Relaxed structures: Zn4SSe2Te

In Zn4SSe2Te, a fraction x of the Zn atoms was replaced by Cd. Every composition used one cell of 8 atoms with 4 of these sites, and the atoms and the lattice relaxed.

Zn4SSe2Te (Cm), relaxed in HSE06:
{"group": "Cm", "cell": {"a": 13.453, "b": 4.066, "c": 7.033, "beta": 100.19}, "sites": [["S", "2a", 0.0614, 0, 0.6856], ["Se", "2a", 0.3089, 0.5, 0.9286], ["Se", "2a", 0.3158, 0, 0.448], ["Te", "2a", 0.0637, 0.5, 0.1887], ["Zn", "2a", 0.0018, 0.5, 0.5234], ["Zn", "2a", 0.2406, 0, 0.7485], ["Zn", "2a", 0.2623, 0.5, 0.2539], ["Zn", "2a", 0.4955, 0.5, 0.9732]]}

Zn3CdSSe2Te (Cm), relaxed in HSE06:
{"group": "Cm", "cell": {"a": 13.688, "b": 4.149, "c": 7.169, "beta": 99.65}, "sites": [["Cd", "2a", 0.0008, 0.5, 0.5223], ["S", "2a", 0.069, 0, 0.7036], ["Se", "2a", 0.3051, 0, 0.4416], ["Se", "2a", 0.3117, 0.5, 0.9294], ["Te", "2a", 0.0642, 0.5, 0.1747], ["Zn", "2a", 0.2441, 0, 0.7544], ["Zn", "2a", 0.2594, 0.5, 0.2487], ["Zn", "2a", 0.4956, 0.5, 0.9753]]}

Zn3CdSSe2Te (Cm), relaxed in PBEsol:
{"group": "Cm", "cell": {"a": 13.527, "b": 4.1, "c": 7.084, "beta": 99.65}, "sites": [["Cd", "2a", 0.0007, 0.5, 0.5226], ["S", "2a", 0.0695, 0, 0.7042], ["Se", "2a", 0.3045, 0, 0.4417], ["Se", "2a", 0.3118, 0.5, 0.9292], ["Te", "2a", 0.0643, 0.5, 0.1742], ["Zn", "2a", 0.2442, 0, 0.7549], ["Zn", "2a", 0.2596, 0.5, 0.2485], ["Zn", "2a", 0.4955, 0.5, 0.9748]]}

Zn3CdSSe2Te (Cm), relaxed in r2SCAN:
{"group": "Cm", "cell": {"a": 13.624, "b": 4.13, "c": 7.135, "beta": 99.59}, "sites": [["Cd", "2a", 0.0006, 0.5, 0.5231], ["S", "2a", 0.0698, 0, 0.7051], ["Se", "2a", 0.3043, 0, 0.4411], ["Se", "2a", 0.312, 0.5, 0.929], ["Te", "2a", 0.0641, 0.5, 0.174], ["Zn", "2a", 0.2444, 0, 0.7546], ["Zn", "2a", 0.2592, 0.5, 0.248], ["Zn", "2a", 0.4956, 0.5, 0.9752]]}

Zn2Cd2SSe2Te (Cm), relaxed in PBEsol:
{"group": "Cm", "cell": {"a": 13.724, "b": 4.134, "c": 7.287, "beta": 100.19}, "sites": [["Cd", "2a", 0.2652, 0.5, 0.2584], ["Cd", "2a", 0.4922, 0.5, 0.9638], ["S", "2a", 0.0657, 0, 0.6703], ["Se", "2a", 0.2978, 0.5, 0.9122], ["Se", "2a", 0.325, 0, 0.4722], ["Te", "2a", 0.0599, 0.5, 0.2026], ["Zn", "2a", 0.0056, 0.5, 0.5279], ["Zn", "2a", 0.2386, 0, 0.7427]]}

Zn2Cd2SSe2Te (Cm), relaxed in r2SCAN:
{"group": "Cm", "cell": {"a": 13.825, "b": 4.166, "c": 7.351, "beta": 100.27}, "sites": [["Cd", "2a", 0.2655, 0.5, 0.259], ["Cd", "2a", 0.4918, 0.5, 0.9632], ["S", "2a", 0.0659, 0, 0.6702], ["Se", "2a", 0.2972, 0.5, 0.9122], ["Se", "2a", 0.3254, 0, 0.4732], ["Te", "2a", 0.0597, 0.5, 0.2025], ["Zn", "2a", 0.0058, 0.5, 0.5271], ["Zn", "2a", 0.2387, 0, 0.7426]]}

ZnCd3SSe2Te (Cm), relaxed in HSE06:
{"group": "Cm", "cell": {"a": 14.262, "b": 4.27, "c": 7.456, "beta": 100.43}, "sites": [["Cd", "2a", 0.2368, 0, 0.7411], ["Cd", "2a", 0.2645, 0.5, 0.2586], ["Cd", "2a", 0.496, 0.5, 0.9734], ["S", "2a", 0.0543, 0, 0.6684], ["Se", "2a", 0.3068, 0.5, 0.9284], ["Se", "2a", 0.3261, 0, 0.455], ["Te", "2a", 0.0639, 0.5, 0.2044], ["Zn", "2a", 0.0016, 0.5, 0.5207]]}

ZnCd3SSe2Te (Cm), relaxed in PBEsol:
{"group": "Cm", "cell": {"a": 14.111, "b": 4.219, "c": 7.375, "beta": 100.4}, "sites": [["Cd", "2a", 0.236, 0, 0.7406], ["Cd", "2a", 0.2647, 0.5, 0.2589], ["Cd", "2a", 0.4961, 0.5, 0.9727], ["S", "2a", 0.0537, 0, 0.6667], ["Se", "2a", 0.3068, 0.5, 0.9283], ["Se", "2a", 0.3267, 0, 0.4561], ["Te", "2a", 0.0639, 0.5, 0.2053], ["Zn", "2a", 0.002, 0.5, 0.5213]]}

ZnCd3SSe2Te (Cm), relaxed in r2SCAN:
{"group": "Cm", "cell": {"a": 14.238, "b": 4.256, "c": 7.438, "beta": 100.5}, "sites": [["Cd", "2a", 0.236, 0, 0.7402], ["Cd", "2a", 0.2651, 0.5, 0.2592], ["Cd", "2a", 0.4958, 0.5, 0.9728], ["S", "2a", 0.0536, 0, 0.6667], ["Se", "2a", 0.3065, 0.5, 0.9283], ["Se", "2a", 0.3272, 0, 0.4564], ["Te", "2a", 0.0641, 0.5, 0.2056], ["Zn", "2a", 0.0019, 0.5, 0.5207]]}

Cd4SSe2Te (Cm), relaxed in HSE06:
{"group": "Cm", "cell": {"a": 14.49, "b": 4.374, "c": 7.569, "beta": 100.19}, "sites": [["Cd", "2a", 0.0019, 0.5, 0.5213], ["Cd", "2a", 0.2409, 0, 0.7481], ["Cd", "2a", 0.2621, 0.5, 0.2539], ["Cd", "2a", 0.4954, 0.5, 0.9758], ["S", "2a", 0.0612, 0, 0.6851], ["Se", "2a", 0.3087, 0.5, 0.9287], ["Se", "2a", 0.3157, 0, 0.4478], ["Te", "2a", 0.0642, 0.5, 0.1894]]}
